Relaxed structures: LiCo6Ge6

In LiCo6Ge6, one Ge atom in 18 (site 3 of 3) was replaced by Al, Ga or Sb. All runs used one cell of 39 atoms, in which the atoms and the lattice relaxed.

LiCo6Ge6 (P-31m), relaxed in r2SCAN:
{"group": "P-31m", "cell": {"a": 5.008, "c": 7.55}, "sites": [["Co", "6k", 0, 0.4983, 0.2501], ["Ge", "2c", "1/3", "2/3", 0], ["Ge", "2d", "1/3", "2/3", 0.5], ["Ge", "2e", 0, 0, 0.3311], ["Li", "1a", 0, 0, 0]]}

LiCo6Ge6 (P-31m), relaxed in PBEsol:
{"group": "P-31m", "cell": {"a": 4.973, "c": 7.578}, "sites": [["Co", "6k", 0, 0.4992, 0.7502], ["Ge", "2c", "1/3", "2/3", 0], ["Ge", "2d", "1/3", "2/3", 0.5], ["Ge", "2e", 0, 0, 0.331], ["Li", "1a", 0, 0, 0]]}

LiCo6Ge6 (started in P-31m), relaxed in HSE03:
{"group": "P6/mmm", "cell": {"a": 5.011, "c": 7.471}, "sites": [["Co", "6i", 0, 0.5, 0.2502], ["Ge", "2c", "1/3", "2/3", 0], ["Ge", "2d", "1/3", "2/3", 0.5], ["Ge", "2e", 0, 0, 0.3299], ["Li", "1a", 0, 0, 0]]}

LiCo6Ge6 (started in P-31m), relaxed in HSE06:
{"group": "P6/mmm", "cell": {"a": 5.008, "c": 7.457}, "sites": [["Co", "6i", 0, 0.5, 0.2503], ["Ge", "2c", "1/3", "2/3", 0], ["Ge", "2d", "1/3", "2/3", 0.5], ["Ge", "2e", 0, 0, 0.33], ["Li", "1a", 0, 0, 0]]}

Al substituting for Ge (site 3 of 3) in LiCo6Ge6 (P-31m), 1 in 18, relaxed in r2SCAN:
{"group": "R3m", "cell": {"a": 8.661, "c": 22.706}, "sites": [["Al", "3a", 0, 0, 0.1101], ["Co", "9b", 0.0004, 0.5002, 0.0836], ["Co", "9b", 0.0024, 0.5012, 0.2488], ["Co", "9b", 0.0033, 0.5016, 0.4164], ["Co", "9b", 0.0044, 0.5022, 0.584], ["Co", "9b", 0.1669, 0.3338, 0.2509], ["Co", "9b", 0.1679, 0.3358, 0.0827], ["Ge", "3a", 0, 0, 0.2258], ["Ge", "3a", 0, 0, 0.4443], ["Ge", "3a", 0, 0, 0.5562], ["Ge", "3a", 0, 0, 0.777], ["Ge", "3a", 0, 0, 0.8889], ["Ge", "18c", 0.0002, 0.3285, 0.1662], ["Ge", "18c", 0.0018, 0.3342, 0.6668], ["Li", "3a", 0, 0, 0.3354], ["Li", "3a", 0, 0, 0.6667], ["Li", "3a", 0, 0, 0.9983]]}

Al substituting for Ge (site 3 of 3) in LiCo6Ge6 (P-31m), 1 in 18, relaxed in PBEsol:
{"group": "R3m", "cell": {"a": 8.606, "c": 22.781}, "sites": [["Al", "3a", 0, 0, 0.1097], ["Co", "9b", 0.0012, 0.5006, 0.249], ["Co", "9b", 0.0028, 0.5014, 0.5841], ["Co", "9b", 0.0029, 0.5015, 0.4164], ["Co", "9b", 0.1667, 0.3334, 0.4167], ["Co", "9b", 0.1672, 0.3345, 0.2509], ["Co", "9b", 0.1682, 0.3364, 0.0827], ["Ge", "3a", 0, 0, 0.2256], ["Ge", "3a", 0, 0, 0.4442], ["Ge", "3a", 0, 0, 0.5563], ["Ge", "3a", 0, 0, 0.777], ["Ge", "3a", 0, 0, 0.8889], ["Ge", "18c", 0.0002, 0.3293, 0.1663], ["Ge", "18c", 0.0016, 0.3341, 0.6668], ["Li", "3a", 0, 0, 0.3352], ["Li", "3a", 0, 0, 0.6667], ["Li", "3a", 0, 0, 0.9982]]}

Al substituting for Ge (site 3 of 3) in LiCo6Ge6 (P-31m), 1 in 18, relaxed in HSE03:
{"group": "R3m", "cell": {"a": 8.673, "c": 22.458}, "sites": [["Al", "3a", 0, 0, 0.1085], ["Co", "9b", 0.0005, 0.5002, 0.0835], ["Co", "9b", 0.0008, 0.5004, 0.5837], ["Co", "9b", 0.0025, 0.5013, 0.4164], ["Co", "9b", 0.1667, 0.3335, 0.5822], ["Co", "9b", 0.1673, 0.3346, 0.0828], ["Co", "9b", 0.1681, 0.3363, 0.2508], ["Ge", "3a", 0, 0, 0.2278], ["Ge", "3a", 0, 0, 0.4442], ["Ge", "3a", 0, 0, 0.5569], ["Ge", "3a", 0, 0, 0.7764], ["Ge", "3a", 0, 0, 0.8891], ["Ge", "18c", 0.0004, 0.3294, 0.1661], ["Ge", "18c", 0.0016, 0.3344, 0.6668], ["Li", "3a", 0, 0, 0.3368], ["Li", "3a", 0, 0, 0.6668], ["Li", "3a", 0, 0, 0.9977]]}

Al substituting for Ge (site 3 of 3) in LiCo6Ge6 (P-31m), 1 in 18, relaxed in HSE06:
{"group": "R3m", "cell": {"a": 8.67, "c": 22.397}, "sites": [["Al", "3a", 0, 0, 0.8915], ["Co", "9b", 0.0001, 0.5001, 0.9165], ["Co", "9b", 0.0014, 0.5007, 0.2505], ["Co", "9b", 0.0021, 0.501, 0.0826], ["Co", "9b", 0.1671, 0.3341, 0.0843], ["Co", "9b", 0.1675, 0.3349, 0.7498], ["Co", "9b", 0.1677, 0.3354, 0.9171], ["Ge", "3a", 0, 0, 0.111], ["Ge", "3a", 0, 0, 0.2237], ["Ge", "3a", 0, 0, 0.443], ["Ge", "3a", 0, 0, 0.5557], ["Ge", "3a", 0, 0, 0.7719], ["Ge", "18c", 0.0003, 0.3322, 0.9999], ["Ge", "18c", 0.0041, 0.3371, 0.5006], ["Li", "3a", 0, 0, 0.0024], ["Li", "3a", 0, 0, 0.3332], ["Li", "3a", 0, 0, 0.6629]]}

Ga substituting for Ge (site 3 of 3) in LiCo6Ge6 (P-31m), 1 in 18, relaxed in r2SCAN:
{"group": "R3m", "cell": {"a": 8.67, "c": 22.684}, "sites": [["Co", "9b", 0.0006, 0.5003, 0.9166], ["Co", "9b", 0.0046, 0.5023, 0.2505], ["Co", "9b", 0.1668, 0.3336, 0.4161], ["Co", "9b", 0.1677, 0.3354, 0.0841], ["Co", "9b", 0.1684, 0.3368, 0.7496], ["Co", "9b", 0.1686, 0.3373, 0.917], ["Ga", "3a", 0, 0, 0.8903], ["Ge", "3a", 0, 0, 0.1105], ["Ge", "3a", 0, 0, 0.2228], ["Ge", "3a", 0, 0, 0.4436], ["Ge", "3a", 0, 0, 0.5559], ["Ge", "3a", 0, 0, 0.7752], ["Ge", "18c", 0.0006, 0.3327, 0.9999], ["Ge", "18c", 0.0034, 0.3366, 0.5004], ["Li", "3a", 0, 0, 0.3331], ["Li", "3a", 0, 0, 0.6651], ["Li", "3a", 0, 0, 0.9999]]}

Ga substituting for Ge (site 3 of 3) in LiCo6Ge6 (P-31m), 1 in 18, relaxed in PBEsol:
{"group": "R3m", "cell": {"a": 8.612, "c": 22.761}, "sites": [["Co", "9b", 0.0002, 0.5001, 0.9167], ["Co", "9b", 0.0004, 0.5002, 0.0827], ["Co", "9b", 0.0041, 0.5021, 0.2506], ["Co", "9b", 0.1672, 0.3344, 0.084], ["Co", "9b", 0.1677, 0.3355, 0.7495], ["Co", "9b", 0.1686, 0.3372, 0.917], ["Ga", "3a", 0, 0, 0.8906], ["Ge", "3a", 0, 0, 0.1104], ["Ge", "3a", 0, 0, 0.2229], ["Ge", "3a", 0, 0, 0.4436], ["Ge", "3a", 0, 0, 0.5559], ["Ge", "3a", 0, 0, 0.7754], ["Ge", "18c", 0.0005, 0.3327, 0.9999], ["Ge", "18c", 0.0029, 0.3361, 0.5003], ["Li", "3a", 0, 0, 0], ["Li", "3a", 0, 0, 0.3331], ["Li", "3a", 0, 0, 0.6653]]}

Ga substituting for Ge (site 3 of 3) in LiCo6Ge6 (P-31m), 1 in 18, relaxed in HSE03:
{"group": "R3m", "cell": {"a": 8.683, "c": 22.427}, "sites": [["Co", "9b", 0.0004, 0.5002, 0.2493], ["Co", "9b", 0.0008, 0.5004, 0.5835], ["Co", "9b", 0.0042, 0.5021, 0.4163], ["Co", "9b", 0.1667, 0.3334, 0.4168], ["Co", "9b", 0.1674, 0.3347, 0.2505], ["Co", "9b", 0.1684, 0.3368, 0.0829], ["Ga", "3a", 0, 0, 0.1079], ["Ge", "3a", 0, 0, 0.2272], ["Ge", "3a", 0, 0, 0.4441], ["Ge", "3a", 0, 0, 0.557], ["Ge", "3a", 0, 0, 0.7765], ["Ge", "3a", 0, 0, 0.8896], ["Ge", "18c", 0.0001, 0.3304, 0.1662], ["Ge", "18c", 0.001, 0.3341, 0.6668], ["Li", "3a", 0, 0, 0.3365], ["Li", "3a", 0, 0, 0.6669], ["Li", "3a", 0, 0, 0.9989]]}

Ga substituting for Ge (site 3 of 3) in LiCo6Ge6 (P-31m), 1 in 18, relaxed in HSE06:
{"group": "R3m", "cell": {"a": 8.677, "c": 22.383}, "sites": [["Co", "9b", 0.0001, 0.5001, 0.9165], ["Co", "9b", 0.0015, 0.5007, 0.0828], ["Co", "9b", 0.0034, 0.5017, 0.2505], ["Co", "9b", 0.1669, 0.3338, 0.0841], ["Co", "9b", 0.1671, 0.3342, 0.7498], ["Co", "9b", 0.1688, 0.3375, 0.9171], ["Ga", "3a", 0, 0, 0.8922], ["Ge", "3a", 0, 0, 0.1105], ["Ge", "3a", 0, 0, 0.2235], ["Ge", "3a", 0, 0, 0.443], ["Ge", "3a", 0, 0, 0.5558], ["Ge", "3a", 0, 0, 0.7727], ["Ge", "18c", 0.0003, 0.3326, 0.9999], ["Ge", "18c", 0.0032, 0.3364, 0.5005], ["Li", "3a", 0, 0, 0.0012], ["Li", "3a", 0, 0, 0.3331], ["Li", "3a", 0, 0, 0.6634]]}

Sb substituting for Ge (site 3 of 3) in LiCo6Ge6 (P-31m), 1 in 18, relaxed in r2SCAN:
{"group": "R3m", "cell": {"a": 8.71, "c": 22.708}, "sites": [["Co", "9b", 0.0009, 0.5005, 0.0838], ["Co", "9b", 0.0021, 0.501, 0.4169], ["Co", "9b", 0.0025, 0.5013, 0.7496], ["Co", "9b", 0.0057, 0.5028, 0.2499], ["Co", "9b", 0.1672, 0.3345, 0.2501], ["Co", "9b", 0.1701, 0.3401, 0.9166], ["Ge", "3a", 0, 0, 0.1123], ["Ge", "3a", 0, 0, 0.2234], ["Ge", "3a", 0, 0, 0.4431], ["Ge", "3a", 0, 0, 0.5548], ["Ge", "3a", 0, 0, 0.7725], ["Ge", "18c", 0.0001, 0.3362, 0.833], ["Ge", "18c", 0.0008, 0.3336, 0.3335], ["Li", "3a", 0, 0, 0.0066], ["Li", "3a", 0, 0, 0.3333], ["Li", "3a", 0, 0, 0.6632], ["Sb", "3a", 0, 0, 0.8912]]}

Sb substituting for Ge (site 3 of 3) in LiCo6Ge6 (P-31m), 1 in 18, relaxed in PBEsol:
{"group": "R3m", "cell": {"a": 8.654, "c": 22.767}, "sites": [["Co", "9b", 0.0013, 0.5006, 0.4168], ["Co", "9b", 0.0017, 0.5008, 0.7495], ["Co", "9b", 0.0051, 0.5026, 0.25], ["Co", "9b", 0.1667, 0.3334, 0.4169], ["Co", "9b", 0.1678, 0.3355, 0.2503], ["Co", "9b", 0.1706, 0.3413, 0.9167], ["Ge", "3a", 0, 0, 0.1122], ["Ge", "3a", 0, 0, 0.2234], ["Ge", "3a", 0, 0, 0.443], ["Ge", "3a", 0, 0, 0.5548], ["Ge", "3a", 0, 0, 0.7725], ["Ge", "18c", 0, 0.336, 0.8331], ["Ge", "18c", 0.0006, 0.3335, 0.3335], ["Li", "3a", 0, 0, 0.0064], ["Li", "3a", 0, 0, 0.3333], ["Li", "3a", 0, 0, 0.6632], ["Sb", "3a", 0, 0, 0.8911]]}

Sb substituting for Ge (site 3 of 3) in LiCo6Ge6 (P-31m), 1 in 18, relaxed in HSE03:
{"group": "R3m", "cell": {"a": 8.701, "c": 22.517}, "sites": [["Co", "9b", 0.0007, 0.5003, 0.7496], ["Co", "9b", 0.0058, 0.5029, 0.2498], ["Co", "9b", 0.1667, 0.3333, 0.7503], ["Co", "9b", 0.1667, 0.3335, 0.2501], ["Co", "9b", 0.1671, 0.3343, 0.4171], ["Co", "9b", 0.1692, 0.3384, 0.9166], ["Ge", "3a", 0, 0, 0.112], ["Ge", "3a", 0, 0, 0.2239], ["Ge", "3a", 0, 0, 0.4426], ["Ge", "3a", 0, 0, 0.5552], ["Ge", "3a", 0, 0, 0.7723], ["Ge", "18c", 0.0001, 0.3361, 0.833], ["Ge", "18c", 0.0009, 0.3337, 0.3335], ["Li", "3a", 0, 0, 0.0065], ["Li", "3a", 0, 0, 0.3333], ["Li", "3a", 0, 0, 0.6633], ["Sb", "3a", 0, 0, 0.8916]]}

Sb substituting for Ge (site 3 of 3) in LiCo6Ge6 (P-31m), 1 in 18, relaxed in HSE06:
{"group": "R3m", "cell": {"a": 8.694, "c": 22.477}, "sites": [["Co", "9b", 0.0001, 0.5001, 0.4169], ["Co", "9b", 0.0009, 0.5004, 0.7496], ["Co", "9b", 0.0057, 0.5028, 0.2498], ["Co", "9b", 0.1668, 0.3336, 0.25], ["Co", "9b", 0.1671, 0.3342, 0.4171], ["Co", "9b", 0.1692, 0.3384, 0.9165], ["Ge", "3a", 0, 0, 0.112], ["Ge", "3a", 0, 0, 0.2239], ["Ge", "3a", 0, 0, 0.4427], ["Ge", "3a", 0, 0, 0.5552], ["Ge", "3a", 0, 0, 0.7723], ["Ge", "18c", 0, 0.336, 0.833], ["Ge", "18c", 0.0009, 0.3336, 0.3335], ["Li", "3a", 0, 0, 0.0065], ["Li", "3a", 0, 0, 0.3333], ["Li", "3a", 0, 0, 0.6633], ["Sb", "3a", 0, 0, 0.8916]]}
